PtPd2Al (I4/mcm)

The starting structure is a calculated one, made by putting other elements into a structure from the Materials Project or the Crystallography Open Database and relaxing it with the learned potential PET-OMat.

Method
Our DFT code relaxed the cell in r2SCAN, with our DFT code's soft PAW datasets, plane waves to 500 eV, Gaussian smearing of 0.1 eV. That geometry also served for the hybrid HSE06 (our DFT code). A copy was also relaxed with PBEsol (our DFT code) and the machine-learned potential PET-OMAD-S.

Computing times, on virtual CPUs of a shared AMD EPYC server
Method | k-points | One run
r2SCAN (our DFT code) | 10×10×10 | 85 s on 1 CPU
r2SCAN (VASP) | 10×10×10 | not given
PBEsol (our DFT code) | 10×10×10 | 49 s on 1 CPU
mBEEF (VASP) | 10×10×10 | not given
r2SCAN+SOC (our DFT code) | 10×10×10 | 1.8 min on 2 CPUs
HSE06 (our DFT code) | 10×10×10 | 60 s on 16 CPUs
PET-OMAD-S | n/a | under 1 s on 1 CPU
One run is the wall time to compute the 8-atom cell from scratch, at fixed geometry with those k-points, plus any analysis of its bands, orbitals and charges, which differs between methods.

HSE06 tends to make a metal's bands too wide and its moments too large, so a GGA is often nearer to measurement. The density of states is a broadened average over interpolated bands, and can be 20% or more from the value at the Fermi level itself.

Structure
data_PtPd2Al
_symmetry_space_group_name_H-M 'I4/mcm'
_symmetry_Int_Tables_number 140
_cell_length_a 5.39
_cell_length_b 5.39
_cell_length_c 8.02
_cell_angle_alpha 90
_cell_angle_beta 90
_cell_angle_gamma 90
loop_
_atom_site_label
_atom_site_fract_x
_atom_site_fract_y
_atom_site_fract_z
Al1 0 0.5 0.25
Pd1 0.2989 0.2011 0
Pt1 0 0 0.25

Stability
At 0 K, PBEsol finds no imaginary vibration at the zone centre, though PET-OMAD-S finds a vibration that is very soft or unstable.

Properties
Property | Method and value
Formation energy (eV/atom) | r2SCAN gives −0.685, PBEsol gives −0.680, PET-OMAD-S gives −0.678
Volume per atom (Å³) | r2SCAN gives 14.56, PBEsol gives 14.33, PET-OMAD-S gives 14.31
Bulk modulus (GPa) | PBEsol gives 208, PET-OMAD-S gives 191
Density of states at E_F (states/eV per atom) | r2SCAN gives 0.53, HSE06 gives 0.42, PBEsol gives 0.55
Shear modulus (GPa) | PBEsol gives 64, PET-OMAD-S gives 51
Debye temperature from elasticity (K) | PBEsol gives 311, PET-OMAD-S gives 277

It has no band gap in r2SCAN, and the states at the Fermi level are mainly Pd d and Pt d. It has none in HSE06 either.